Relaxed structures: LiZnBiS4

In LiZnBiS4 at 0.5 GPa, every Li atom was replaced by Cu or Ag. Each began in the structure of LiZnBiS4, and the atoms and the lattice relaxed at 0.5 GPa within its symmetry.

LiZnBiS4 (I-4), at 0.5 GPa, relaxed in r2SCAN:
{"group": "I-4", "cell": {"a": 5.632, "c": 10.494}, "sites": [["Bi", "2d", 0, 0.5, 0.75], ["Li", "2b", 0, 0, 0.5], ["S", "8g", 0.2322, 0.2537, 0.1223], ["Zn", "2a", 0, 0, 0]]}

CuZnBiS4 (I-4), at 0.5 GPa, relaxed in r2SCAN:
{"group": "I-4", "cell": {"a": 5.331, "c": 11.052}, "sites": [["Bi", "2d", 0, 0.5, 0.75], ["Cu", "2b", 0, 0, 0.5], ["S", "8g", 0.2192, 0.7294, 0.3817], ["Zn", "2a", 0, 0, 0]]}

CuZnBiS4 (I-4), at 0.5 GPa, relaxed in PBE:
{"group": "I-4", "cell": {"a": 5.356, "c": 11.235}, "sites": [["Bi", "2d", 0, 0.5, 0.75], ["Cu", "2b", 0, 0, 0.5], ["S", "8g", 0.2159, 0.7273, 0.3825], ["Zn", "2a", 0, 0, 0]]}

AgZnBiS4 (I-4), at 0.5 GPa, relaxed in r2SCAN:
{"group": "I-4", "cell": {"a": 5.663, "c": 10.738}, "sites": [["Ag", "2b", 0, 0, 0.5], ["Bi", "2d", 0, 0.5, 0.75], ["S", "8g", 0.2221, 0.249, 0.1264], ["Zn", "2a", 0, 0, 0]]}

AgZnBiS4 (I-4), at 0.5 GPa, relaxed in PBE:
{"group": "I-4", "cell": {"a": 5.714, "c": 10.913}, "sites": [["Ag", "2b", 0, 0, 0.5], ["Bi", "2d", 0, 0.5, 0.75], ["S", "8g", 0.2243, 0.2495, 0.1246], ["Zn", "2a", 0, 0, 0]]}
